Relaxed structures: CdZn3O4

One point defect at a time was put into CdZn3O4: Zn vacancy (site 1 of 3); Zn vacancy (site 3 of 3). The perfect cell has 32 atoms. Its lattice was held, and the atoms relaxed.

CdZn3O4 (P3m1), relaxed in PBE (VASP):
{"group": "P3m1", "cell": {"a": 3.356, "c": 11.046}, "sites": [["Cd", "1a", 0, 0, 0.2557], ["O", "1a", 0, 0, 0.4586], ["O", "1a", 0, 0, 0.9318], ["O", "1c", "2/3", "1/3", 0.1664], ["O", "1c", "2/3", "1/3", 0.6952], ["Zn", "1a", 0, 0, 0.751], ["Zn", "1c", "2/3", "1/3", 0.5143], ["Zn", "1c", "2/3", "1/3", 0.9876]]}

A neutral Zn vacancy (site 1 of 3) in CdZn3O4 (P3m1), 32-atom cell, spin-polarized, relaxed in PBE (VASP):
{"group": "P3m1", "cell": {"a": 6.713, "c": 11.046}, "sites": [["Cd", "1c", "2/3", "1/3", 0.2571], ["Cd", "3d", 0.1663, 0.3326, 0.2549], ["O", "1a", 0, 0, 0.1777], ["O", "1a", 0, 0, 0.6951], ["O", "1c", "2/3", "1/3", 0.4582], ["O", "1c", "2/3", "1/3", 0.9332], ["O", "3d", 0.1671, 0.3343, 0.4593], ["O", "3d", 0.1849, 0.3697, 0.9269], ["O", "3d", 0.5006, 0.0011, 0.1672], ["O", "3d", 0.5008, 0.0016, 0.6944], ["Zn", "1a", 0, 0, 0.5125], ["Zn", "1c", "2/3", "1/3", 0.7505], ["Zn", "3d", 0.0003, 0.5001, 0.5143], ["Zn", "3d", 0.166, 0.332, 0.7514], ["Zn", "3d", 0.5008, 0.0016, 0.9884]]}

A neutral Zn vacancy (site 3 of 3) in CdZn3O4 (P3m1), 32-atom cell, spin-polarized, relaxed in PBE (VASP):
{"group": "P3m1", "cell": {"a": 6.713, "c": 11.046}, "sites": [["Cd", "1a", 0, 0, 0.2574], ["Cd", "3d", 0.0033, 0.5017, 0.2577], ["O", "1a", 0, 0, 0.4604], ["O", "1a", 0, 0, 0.9317], ["O", "1b", "1/3", "2/3", 0.1634], ["O", "1b", "1/3", "2/3", 0.7167], ["O", "3d", 0.3333, 0.1667, 0.1664], ["O", "3d", 0.3334, 0.1667, 0.6958], ["O", "3d", 0.5014, 0.0029, 0.9324], ["O", "3d", 0.5159, 0.0318, 0.4526], ["Zn", "1a", 0, 0, 0.7499], ["Zn", "1b", "1/3", "2/3", 0.983], ["Zn", "3d", 0.0025, 0.5012, 0.7483], ["Zn", "3d", 0.3332, 0.1666, 0.988], ["Zn", "3d", 0.3346, 0.1673, 0.5139]]}
